Relaxed structures: MoSSe

In a sheet of MoSSe, one Se atom in 12 was replaced by P, Cl or Sb. All runs used one cell of 36 atoms, in which the atoms and the in-plane lattice relaxed.

A sheet of MoSSe, relaxed in r2SCAN:
36
Lattice="5.6243 9.7514 0 -11.2486 0 0 0 0 16.3988" pbc="T T F"
Se -7.918 1.625 6.529
Se -2.294 1.625 6.529
Se -7.918 4.876 6.529
Se -2.294 4.876 6.529
Se -2.294 8.126 6.529
Se 3.33 8.126 6.529
S -10.736 0 6.662
S -5.112 0 6.662
S -5.112 3.25 6.662
S 0.513 3.25 6.662
S -5.112 6.501 6.662
S 0.513 6.501 6.662
Mo -8.892 0 8.199
Mo -3.267 0 8.199
Mo -6.014 1.625 8.199
Mo -0.389 1.625 8.199
Mo -8.892 3.25 8.199
Mo -3.267 3.25 8.199
Mo -6.014 4.876 8.199
Mo -0.389 4.876 8.199
Mo -3.267 6.501 8.199
Mo 2.357 6.501 8.199
Mo -6.014 8.126 8.199
Mo -0.389 8.126 8.199
S -10.736 0 9.737
S -5.112 0 9.737
S -5.112 3.25 9.737
S 0.513 3.25 9.737
S -5.112 6.501 9.737
S 0.513 6.501 9.737
Se -7.918 1.625 9.87
Se -2.294 1.625 9.87
Se -7.918 4.876 9.87
Se -2.294 4.876 9.87
Se -2.294 8.126 9.87
Se 3.33 8.126 9.87

A sheet of MoSSe, relaxed in HSE06:
36
Lattice="5.5611 9.6442 0 -11.1223 0 0 0 0 16.3988" pbc="T T F"
Se -7.83 1.607 6.532
Se -2.268 1.607 6.532
Se -7.83 4.822 6.532
Se -2.268 4.822 6.532
Se -2.268 8.037 6.532
Se 3.293 8.037 6.532
S -10.615 0 6.667
S -5.054 0 6.667
S -5.054 3.215 6.667
S 0.507 3.215 6.667
S -5.054 6.429 6.667
S 0.507 6.429 6.667
Mo -8.789 0 8.199
Mo -3.228 0 8.199
Mo -5.948 1.607 8.199
Mo -0.387 1.607 8.199
Mo -8.789 3.215 8.199
Mo -3.228 3.215 8.199
Mo -5.948 4.822 8.199
Mo -0.387 4.822 8.199
Mo -3.228 6.429 8.199
Mo 2.333 6.429 8.199
Mo -5.948 8.037 8.199
Mo -0.387 8.037 8.199
S -10.615 0 9.732
S -5.054 0 9.732
S -5.054 3.215 9.732
S 0.507 3.215 9.732
S -5.054 6.429 9.732
S 0.507 6.429 9.732
Se -7.83 1.607 9.867
Se -2.268 1.607 9.867
Se -7.83 4.822 9.867
Se -2.268 4.822 9.867
Se -2.268 8.037 9.867
Se 3.293 8.037 9.867

A sheet of MoSSe, relaxed in HISS:
36
Lattice="5.5413 9.6086 0 -11.0825 0 0 0 0 16.3988" pbc="T T F"
Se -7.802 1.601 6.541
Se -2.261 1.601 6.541
Se -7.802 4.804 6.541
Se -2.261 4.804 6.541
Se -2.261 8.007 6.541
Se 3.281 8.007 6.541
S -10.577 0 6.676
S -5.036 0 6.676
S -5.036 3.203 6.676
S 0.506 3.203 6.676
S -5.036 6.406 6.676
S 0.506 6.406 6.676
Mo -8.757 0 8.199
Mo -3.216 0 8.199
Mo -5.928 1.601 8.199
Mo -0.386 1.601 8.199
Mo -8.757 3.203 8.199
Mo -3.216 3.203 8.199
Mo -5.928 4.804 8.199
Mo -0.386 4.804 8.199
Mo -3.216 6.406 8.199
Mo 2.325 6.406 8.199
Mo -5.928 8.007 8.199
Mo -0.386 8.007 8.199
S -10.577 0 9.723
S -5.036 0 9.723
S -5.036 3.203 9.723
S 0.506 3.203 9.723
S -5.036 6.406 9.723
S 0.506 6.406 9.723
Se -7.802 1.601 9.857
Se -2.261 1.601 9.857
Se -7.802 4.804 9.857
Se -2.261 4.804 9.857
Se -2.261 8.007 9.857
Se 3.281 8.007 9.857

P substituting for Se in a sheet of MoSSe, 1 in 12, spin-polarized, relaxed in r2SCAN:
36
Lattice="5.634 9.7593 0 -11.268 0 0 0 0 16.3988" pbc="T T F"
Se -7.933 1.627 6.498
Se -2.312 1.627 6.541
Se -7.917 4.89 6.536
Se -2.299 4.883 6.545
Se -2.283 8.122 6.536
Se 3.335 8.129 6.545
S -10.775 0.006 6.663
S 0.493 3.247 6.663
S -5.117 3.275 6.67
S -5.114 6.518 6.677
S 0.52 6.495 6.677
S 0.517 9.738 6.67
Mo -8.911 0.001 8.189
Mo -6.02 1.627 8.194
Mo -0.404 1.627 8.207
Mo -8.911 3.252 8.189
Mo -3.277 3.259 8.211
Mo -6.018 4.893 8.214
Mo -0.393 4.874 8.209
Mo -3.267 6.513 8.213
Mo 2.368 6.499 8.213
Mo -6.027 8.138 8.209
Mo -0.384 8.119 8.214
Mo 2.357 9.753 8.211
P -7.931 1.627 9.616
S -10.755 0.009 9.739
S 0.513 3.245 9.739
S -5.125 3.259 9.742
S -5.115 6.52 9.75
S 0.519 6.493 9.75
S 0.509 9.753 9.742
Se -2.308 1.627 9.88
Se -7.923 4.865 9.88
Se -2.297 4.882 9.882
Se -2.289 8.147 9.88
Se 3.337 8.13 9.882

P substituting for Se in a sheet of MoSSe, 1 in 12, spin-polarized, relaxed in PBEsol:
36
Lattice="5.5518 9.6188 0 -11.1037 0 0 0 0 16.3988" pbc="T T F"
Se -7.817 1.603 6.497
Se -2.277 1.603 6.529
Se -7.802 4.819 6.525
Se -2.266 4.813 6.533
Se -2.25 8.006 6.525
Se 3.286 8.012 6.533
S -10.617 0.005 6.657
S -5.042 3.226 6.664
S 0.486 3.202 6.657
S -5.04 6.421 6.671
S 0.512 6.404 6.671
S 0.51 9.599 6.664
Mo -5.929 1.603 8.194
Mo -0.399 1.603 8.205
Mo -8.781 3.209 8.191
Mo -3.225 3.212 8.21
Mo -5.933 4.821 8.214
Mo -0.391 4.806 8.208
Mo -3.216 6.419 8.213
Mo 2.335 6.406 8.213
Mo -5.943 8.019 8.208
Mo -0.382 8.004 8.214
Mo -3.229 9.616 8.191
Mo 2.327 9.613 8.21
P -7.812 1.603 9.635
S -10.6 0.007 9.743
S -5.049 3.212 9.747
S 0.504 3.2 9.743
S 0.503 9.613 9.747
S -5.041 6.425 9.754
S 0.511 6.4 9.754
Se -2.272 1.603 9.889
Se -7.808 4.796 9.891
Se -2.263 4.812 9.892
Se -2.256 8.029 9.891
Se 3.289 8.013 9.892

P substituting for Se in a sheet of MoSSe, 1 in 12, spin-polarized, relaxed in HSE06:
36
Lattice="5.5709 9.6509 0 -11.1419 0 0 0 0 16.3988" pbc="T T F"
Se -7.844 1.608 6.51
Se -2.286 1.608 6.544
Se -7.83 4.838 6.537
Se -2.274 4.829 6.546
Se -2.259 8.03 6.537
Se 3.297 8.039 6.546
S -10.656 0.004 6.667
S -5.057 3.239 6.673
S 0.486 3.213 6.667
S -5.057 6.444 6.683
S 0.514 6.424 6.683
S 0.514 9.629 6.673
Mo -5.946 1.608 8.193
Mo -0.399 1.608 8.206
Mo -8.813 3.223 8.189
Mo -3.236 3.224 8.211
Mo -5.954 4.836 8.213
Mo -0.392 4.821 8.21
Mo -3.228 6.44 8.214
Mo 2.343 6.428 8.214
Mo -5.963 8.047 8.21
Mo -0.383 8.032 8.213
Mo -3.242 9.645 8.189
Mo 2.335 9.644 8.211
P -7.838 1.608 9.606
S -10.636 0.008 9.735
S -5.066 3.223 9.738
S 0.506 3.209 9.735
S -5.059 6.445 9.744
S 0.512 6.423 9.744
S 0.505 9.645 9.738
Se -2.28 1.608 9.876
Se -7.835 4.812 9.879
Se -2.271 4.828 9.881
Se 3.3 8.04 9.881
Se -2.265 8.056 9.879

P substituting for Se in a sheet of MoSSe, 1 in 12, spin-polarized, relaxed in HISS:
36
Lattice="5.5516 9.6157 0 -11.1032 0 0 0 0 16.3988" pbc="T T F"
Se -7.817 1.603 6.521
Se -7.802 4.821 6.547
Se -2.25 8 6.547
Se -2.278 1.603 6.555
Se -2.267 4.812 6.557
Se 3.285 8.009 6.557
S -10.62 0.003 6.676
S -5.037 3.228 6.681
S 0.483 3.202 6.676
S -5.039 6.421 6.693
S 0.513 6.4 6.693
S 0.514 9.592 6.681
Mo -5.924 1.603 8.191
Mo -0.398 1.603 8.206
Mo -8.783 3.212 8.188
Mo -3.224 3.212 8.212
Mo -5.933 4.818 8.213
Mo -0.391 4.804 8.211
Mo -3.216 6.416 8.215
Mo 2.335 6.405 8.215
Mo -5.943 8.017 8.211
Mo -0.381 8.003 8.213
Mo -3.231 9.609 8.188
Mo 2.328 9.609 8.212
P -7.814 1.603 9.591
S -10.599 0.007 9.727
S -5.048 3.21 9.729
S 0.504 3.198 9.727
S -5.041 6.421 9.736
S 0.51 6.4 9.736
S 0.504 9.611 9.729
Se -2.272 1.603 9.866
Se -7.808 4.794 9.869
Se -2.264 4.81 9.872
Se -2.257 8.027 9.869
Se 3.287 8.011 9.872

Cl substituting for Se in a sheet of MoSSe, 1 in 12, relaxed in r2SCAN:
36
Lattice="5.644 9.7675 0 -11.2879 0 0 0 0 16.3988" pbc="T T F"
Se -7.942 1.628 6.544
Se -2.293 1.628 6.543
Se -7.954 4.882 6.538
Se -2.301 4.886 6.545
Se -2.31 8.141 6.538
Se 3.343 8.138 6.545
S -5.122 0.009 6.663
S -5.122 3.247 6.663
S 0.518 3.269 6.662
S -5.133 6.508 6.671
S 0.511 6.515 6.671
S -5.126 9.755 6.662
Mo -3.287 0.002 8.206
Mo -6.002 1.628 8.194
Mo -0.368 1.628 8.197
Mo -8.948 3.267 8.195
Mo -3.287 3.253 8.206
Mo -6.031 4.873 8.2
Mo -0.382 4.885 8.208
Mo -3.292 6.515 8.207
Mo 2.352 6.509 8.207
Mo -6.026 8.139 8.208
Mo -0.387 8.15 8.2
Mo -3.304 9.756 8.195
S -5.126 0.003 9.736
S -5.126 3.253 9.736
S 0.514 3.257 9.738
S -5.136 6.503 9.737
S 0.508 6.52 9.737
S -5.13 9.766 9.738
Cl -7.945 1.628 9.771
Se -2.286 1.628 9.861
Se -7.948 4.881 9.861
Se -2.302 4.885 9.868
Se -2.305 8.142 9.861
Se 3.342 8.139 9.868

Cl substituting for Se in a sheet of MoSSe, 1 in 12, relaxed in PBEsol:
36
Lattice="5.5525 9.6091 0 -11.1051 0 0 0 0 16.3988" pbc="T T F"
Se -7.814 1.602 6.521
Se -2.255 1.602 6.531
Se -7.824 4.802 6.525
Se -2.263 4.806 6.531
Se -2.271 8.01 6.525
Se 3.29 8.006 6.531
S -5.042 0.009 6.655
S -5.042 3.194 6.655
S 0.51 3.215 6.652
S -5.049 6.405 6.662
S 0.503 6.407 6.662
S -5.042 9.597 6.652
Mo -3.235 0.004 8.206
Mo -5.914 1.602 8.194
Mo -0.361 1.602 8.198
Mo -8.8 3.212 8.196
Mo -3.235 3.199 8.206
Mo -5.937 4.795 8.2
Mo -0.376 4.803 8.208
Mo -3.237 6.412 8.208
Mo 2.316 6.4 8.208
Mo -5.928 8.009 8.208
Mo -0.384 8.017 8.2
Mo -3.248 9.6 8.196
S -5.043 0.002 9.747
S -5.043 3.201 9.747
S -5.054 6.398 9.746
S 0.499 6.414 9.746
Cl -7.817 1.602 9.768
S 0.505 3.205 9.752
S -5.047 9.607 9.752
Se -2.247 1.602 9.873
Se -7.819 4.804 9.877
Se -2.263 4.805 9.882
Se -2.266 8.008 9.877
Se 3.289 8.007 9.882

Cl substituting for Se in a sheet of MoSSe, 1 in 12, relaxed in HSE06:
36
Lattice="5.5832 9.6603 0 -11.1665 0 0 0 0 16.3988" pbc="T T F"
Se -7.848 1.61 6.543
Se -2.269 1.61 6.546
Se -7.872 4.825 6.543
Se -2.279 4.833 6.548
Se 3.304 8.048 6.548
Se -2.288 8.055 6.543
S -5.066 0.011 6.666
S -5.066 3.209 6.666
S 0.51 3.233 6.669
S -5.079 6.433 6.676
S 0.505 6.447 6.676
S -5.073 9.648 6.669
Mo -3.252 0.005 8.207
Mo -5.932 1.61 8.202
Mo -0.369 1.61 8.198
Mo -8.85 3.224 8.194
Mo -3.252 3.215 8.207
Mo -5.968 4.812 8.2
Mo -0.382 4.832 8.208
Mo -3.255 6.443 8.206
Mo 2.329 6.438 8.206
Mo -5.965 8.049 8.208
Mo -0.385 8.069 8.2
Mo -3.267 9.657 8.194
S -5.067 -0.001 9.739
S -5.067 3.221 9.739
S 0.506 3.223 9.731
S -5.08 6.429 9.73
S 0.503 6.452 9.73
S -5.077 9.657 9.731
Cl -7.843 1.61 9.757
Se -2.26 1.61 9.86
Se -7.867 4.826 9.856
Se -2.28 4.833 9.864
Se 3.303 8.047 9.864
Se -2.283 8.055 9.856

Sb substituting for Se in a sheet of MoSSe, 1 in 12, spin-polarized, relaxed in r2SCAN:
36
Lattice="5.6395 9.7241 0 -11.2789 0 0 0 0 16.3988" pbc="T T F"
Se -7.93 1.621 6.515
Se -2.309 1.621 6.516
Se -7.937 4.848 6.525
Se -2.305 4.879 6.523
Se -2.298 8.117 6.525
Se 3.334 8.087 6.523
S -5.119 3.254 6.649
S 0.499 3.25 6.633
S -5.14 9.715 6.633
S 0.52 9.711 6.649
S -5.123 6.482 6.664
S 0.516 6.484 6.664
Mo -8.946 0.038 8.165
Mo -6.015 1.621 8.187
Mo -0.391 1.621 8.177
Mo -8.946 3.203 8.165
Mo -3.275 3.249 8.188
Mo -6.019 4.851 8.2
Mo -0.396 4.862 8.191
Mo -3.276 6.498 8.198
Mo 2.363 6.467 8.198
Mo -6.036 8.104 8.191
Mo -0.379 8.115 8.2
Mo 2.364 9.717 8.188
S -10.773 0.016 9.724
S -5.115 0.003 9.735
S -5.115 3.238 9.735
S 0.506 3.225 9.724
S -5.125 6.488 9.731
S 0.515 6.478 9.731
Se -2.296 1.621 9.851
Se -7.938 4.811 9.861
Se -2.301 4.871 9.865
Se 3.339 8.094 9.865
Se -2.299 8.155 9.861
Sb -7.898 1.621 10.227

Sb substituting for Se in a sheet of MoSSe, 1 in 12, spin-polarized, relaxed in PBEsol:
36
Lattice="5.5546 9.583 0 -11.1093 0 0 0 0 16.3988" pbc="T T F"
Se -7.811 1.597 6.495
Se -2.273 1.597 6.507
Se -7.817 4.779 6.515
Se -2.271 4.807 6.514
Se -2.262 7.998 6.515
Se 3.284 7.97 6.514
S -5.041 3.205 6.642
S 0.493 3.204 6.63
S -5.062 9.574 6.63
S 0.514 9.572 6.642
S -5.046 6.387 6.659
S 0.508 6.391 6.659
Mo -8.804 0.039 8.164
Mo -5.932 1.597 8.182
Mo -0.387 1.597 8.179
Mo -8.804 3.155 8.164
Mo -3.224 3.201 8.189
Mo -5.931 4.779 8.2
Mo -0.393 4.791 8.193
Mo -3.223 6.404 8.199
Mo 2.331 6.373 8.199
Mo -5.947 7.987 8.193
Mo -0.377 7.999 8.2
Mo 2.331 9.576 8.189
S -10.607 0.017 9.73
S -5.043 0.008 9.74
S -5.043 3.186 9.74
S 0.502 3.177 9.73
S -5.048 6.393 9.737
S 0.506 6.385 9.737
Se -2.261 1.597 9.863
Se -7.818 4.74 9.871
Se -2.266 4.8 9.877
Se -2.263 8.037 9.871
Se 3.288 7.978 9.877
Sb -7.791 1.597 10.234

Sb substituting for Se in a sheet of MoSSe, 1 in 12, spin-polarized, relaxed in HSE06:
36
Lattice="5.5774 9.6138 0 -11.1549 0 0 0 0 16.3988" pbc="T T F"
Se -7.844 1.602 6.513
Se -2.285 1.602 6.518
Se -7.85 4.794 6.528
Se -2.28 4.824 6.527
Se -2.272 8.024 6.528
Se 3.297 7.994 6.527
S 0.493 3.214 6.638
S -5.084 9.604 6.638
S -5.062 3.217 6.653
S -5.066 6.407 6.671
S 0.511 6.412 6.671
S 0.516 9.601 6.653
Mo -8.846 0.037 8.163
Mo -5.951 1.602 8.186
Mo -0.391 1.602 8.176
Mo -8.846 3.168 8.163
Mo -3.236 3.212 8.188
Mo -5.955 4.794 8.2
Mo -0.395 4.807 8.192
Mo -3.238 6.425 8.2
Mo 2.34 6.393 8.2
Mo -5.972 8.012 8.192
Mo -0.378 8.025 8.2
Mo 2.341 9.607 8.188
S -10.654 0.018 9.718
S -5.057 0.005 9.731
S -5.057 3.2 9.731
S 0.501 3.187 9.718
S -5.069 6.414 9.727
S 0.508 6.405 9.727
Se -2.27 1.602 9.848
Se -7.851 4.756 9.861
Se -2.275 4.816 9.863
Se 3.302 8.003 9.863
Se -2.274 8.062 9.861
Sb -7.812 1.602 10.219

Sb substituting for Se in a sheet of MoSSe, 1 in 12, spin-polarized, relaxed in HISS:
36
Lattice="5.5602 9.5775 0 -11.1204 0 0 0 0 16.3988" pbc="T T F"
Se -7.82 1.596 6.52
Se -2.281 1.596 6.526
Se -7.825 4.778 6.537
Se -2.273 4.808 6.538
Se -2.264 7.992 6.537
Se 3.287 7.962 6.538
S 0.489 3.202 6.646
S -5.071 9.568 6.646
S -5.045 3.207 6.662
S -5.05 6.382 6.682
S 0.51 6.388 6.682
S 0.515 9.563 6.662
Mo -8.818 0.036 8.16
Mo -5.932 1.596 8.186
Mo -0.394 1.596 8.175
Mo -8.818 3.157 8.16
Mo -3.225 3.199 8.188
Mo -5.936 4.775 8.201
Mo -0.394 4.79 8.193
Mo -3.228 6.402 8.202
Mo 2.332 6.368 8.202
Mo -5.954 7.98 8.193
Mo -0.376 7.995 8.201
Mo 2.335 9.571 8.188
S -10.621 0.019 9.707
S -5.039 0.005 9.722
S -5.039 3.188 9.722
S 0.499 3.174 9.707
S -5.053 6.39 9.72
S 0.507 6.38 9.72
Se -2.264 1.596 9.838
Se -7.828 4.737 9.854
Se -2.268 4.798 9.853
Se -2.267 8.033 9.854
Se 3.292 7.972 9.853
Sb -7.783 1.596 10.204
